Pb6Ge5Sn (P3m1)

Pb6Ge5Sn was derived from Si6Ge5Sn (P3m1; itself made from Ge by substitution) by replacing Si by Pb.

The geometry is from PBEsol (VASP, 500 eV cutoff) under symmetry constraints. Values from the machine-learned potential MACE-MPA-0 follow a separate relaxation.

Computing times, on virtual CPUs of a shared server
Method | k-points | One run
PBEsol (VASP) | 9×9×2 | not given
MS2 (GPAW) | 9×9×2 | 8.5 min on 8 CPUs
MACE-MPA-0 | n/a | under 1 s on 1 CPU
One run is the wall time to compute the 12-atom cell from scratch, at fixed geometry with those k-points, plus any analysis of its bands, orbitals and charges, which differs between methods.

An atom moved by 1.2 Å as the cell relaxed, so its bonds may not be those that it was built with. The cell's proportions changed by 94% as it relaxed. A machine-learned potential finds that this structure, once disturbed, distorts and gains at least 85 meV per atom. The density of states is a broadened average over interpolated bands, and can be 20% or more from the value at the Fermi level itself.

Formation energy (eV/atom): PBEsol gives 0.197, MACE-MPA-0 gives 0.214
Volume per atom (Å³): PBEsol gives 26.63, MACE-MPA-0 gives 30.01
Density of states within 0.4 eV of E_F (states/eV per atom): PBEsol gives 0.51

It has no band gap in PBEsol, and the states at the Fermi level are mainly Pb p and Ge p.

At 0 K, MACE-MPA-0 finds a vibration that is very soft or unstable. In PBEsol it is unstable against its elements.

The crystal is trigonal (P3m1). Its primitive cell in extended XYZ format, in Å:
12
Lattice="3.3865 0 0 -1.6932 -2.9328 0 0 0 -32.1718" pbc="T T T"
Pb 1.693 -0.978 -6.797
Pb 1.693 -0.978 -10.156
Pb 0 0 -12.988
Pb 1.693 -0.978 -23.159
Pb 1.693 -0.978 -26.432
Pb 0 0 -29.323
Ge 0 0 -0.112
Ge 0 -1.955 -1.739
Ge 0 -1.955 -4.317
Ge 0 0 -15.94
Ge 0 -1.955 -17.571
Sn 0 -1.955 -20.368